Relaxed structures: RbLiGeF6

In RbLiGeF6, every Ge atom was replaced by Si, Sn or Pb. Each began in the structure of RbLiGeF6, and the atoms and the lattice relaxed within its symmetry.

RbLiGeF6 (P312), relaxed in PBEsol (Quantum ESPRESSO):
{"group": "P312", "cell": {"a": 5.185, "c": 6.016}, "sites": [["F", "6l", 0.3937, 0.0329, 0.6731], ["Ge", "1f", "2/3", "1/3", 0.5], ["Li", "1d", "1/3", "2/3", 0.5], ["Rb", "1a", 0, 0, 0]]}

RbLiGeF6 (P312), relaxed in BLYP (SIESTA):
{"group": "P312", "cell": {"a": 5.327, "c": 6.15}, "sites": [["F", "6l", 0.3956, 0.0317, 0.6746], ["Ge", "1f", "2/3", "1/3", 0.5], ["Li", "1d", "1/3", "2/3", 0.5], ["Rb", "1a", 0, 0, 0]]}

RbLiSiF6 (P312), relaxed in PBEsol (Quantum ESPRESSO):
{"group": "P312", "cell": {"a": 5.068, "c": 5.95}, "sites": [["F", "6l", 0.4007, 0.0487, 0.665], ["Li", "1d", "1/3", "2/3", 0.5], ["Rb", "1a", 0, 0, 0], ["Si", "1f", "2/3", "1/3", 0.5]]}

RbLiSiF6 (P312), relaxed in r2SCAN (VASP):
{"group": "P312", "cell": {"a": 5.003, "c": 5.999}, "sites": [["F", "6l", 0.3983, 0.0461, 0.663], ["Li", "1d", "1/3", "2/3", 0.5], ["Rb", "1a", 0, 0, 0], ["Si", "1f", "2/3", "1/3", 0.5]]}

RbLiSiF6 (P312), relaxed in BLYP (SIESTA):
{"group": "P312", "cell": {"a": 5.185, "c": 6.064}, "sites": [["F", "6l", 0.4014, 0.0481, 0.666], ["Li", "1d", "1/3", "2/3", 0.5], ["Rb", "1a", 0, 0, 0], ["Si", "1f", "2/3", "1/3", 0.5]]}

RbLiSnF6 (P312), relaxed in PBEsol (Quantum ESPRESSO):
{"group": "P312", "cell": {"a": 5.386, "c": 6.067}, "sites": [["F", "6l", 0.3836, 0.0104, 0.6842], ["Li", "1d", "1/3", "2/3", 0.5], ["Rb", "1a", 0, 0, 0], ["Sn", "1f", "2/3", "1/3", 0.5]]}

RbLiSnF6 (P312), relaxed in BLYP (SIESTA):
{"group": "P312", "cell": {"a": 5.541, "c": 6.2}, "sites": [["F", "6l", 0.3853, 0.0087, 0.6856], ["Li", "1d", "1/3", "2/3", 0.5], ["Rb", "1a", 0, 0, 0], ["Sn", "1f", "2/3", "1/3", 0.5]]}

RbLiPbF6 (P312), relaxed in PBEsol (Quantum ESPRESSO):
{"group": "P312", "cell": {"a": 5.499, "c": 6.08}, "sites": [["F", "6l", 0.0026, 0.3805, 0.6901], ["Li", "1d", "1/3", "2/3", 0.5], ["Pb", "1f", "2/3", "1/3", 0.5], ["Rb", "1a", 0, 0, 0]]}

RbLiPbF6 (P312), relaxed in r2SCAN (VASP):
{"group": "P312", "cell": {"a": 5.449, "c": 6.117}, "sites": [["F", "6l", 0.0062, 0.381, 0.6887], ["Li", "1d", "1/3", "2/3", 0.5], ["Pb", "1f", "2/3", "1/3", 0.5], ["Rb", "1a", 0, 0, 0]]}

RbLiPbF6 (P312), relaxed in BLYP (SIESTA):
{"group": "P312", "cell": {"a": 5.668, "c": 6.211}, "sites": [["F", "6l", 0.0063, 0.3846, 0.6925], ["Li", "1d", "1/3", "2/3", 0.5], ["Pb", "1f", "2/3", "1/3", 0.5], ["Rb", "1a", 0, 0, 0]]}

RbLiPbF6 (P312), held on the lattice of RbLiGeF6, relaxed in HSE06 (VASP):
{"group": "P312", "cell": {"a": 5.194, "c": 6.07}, "sites": [["F", "6l", 0.0125, 0.378, 0.6912], ["Li", "1d", "1/3", "2/3", 0.5], ["Pb", "1f", "2/3", "1/3", 0.5], ["Rb", "1a", 0, 0, 0]]}

RbLiPbF6 (P312), held on the lattice of RbLiGeF6, relaxed in PBEsol (Quantum ESPRESSO):
{"group": "P312", "cell": {"a": 5.185, "c": 6.016}, "sites": [["F", "6l", 0.0151, 0.379, 0.6944], ["Li", "1d", "1/3", "2/3", 0.5], ["Pb", "1f", "2/3", "1/3", 0.5], ["Rb", "1a", 0, 0, 0]]}

RbLiPbF6 (P312), held on the lattice of RbLiGeF6, relaxed in r2SCAN (VASP):
{"group": "P312", "cell": {"a": 5.116, "c": 6.07}, "sites": [["F", "6l", 0.0187, 0.3768, 0.6922], ["Li", "1d", "1/3", "2/3", 0.5], ["Pb", "1f", "2/3", "1/3", 0.5], ["Rb", "1a", 0, 0, 0]]}

RbLiPbF6 (P312), held on the lattice of RbLiGeF6, relaxed in BLYP (SIESTA):
{"group": "P312", "cell": {"a": 5.327, "c": 6.15}, "sites": [["F", "6l", 0.0185, 0.3823, 0.6966], ["Li", "1d", "1/3", "2/3", 0.5], ["Pb", "1f", "2/3", "1/3", 0.5], ["Rb", "1a", 0, 0, 0]]}
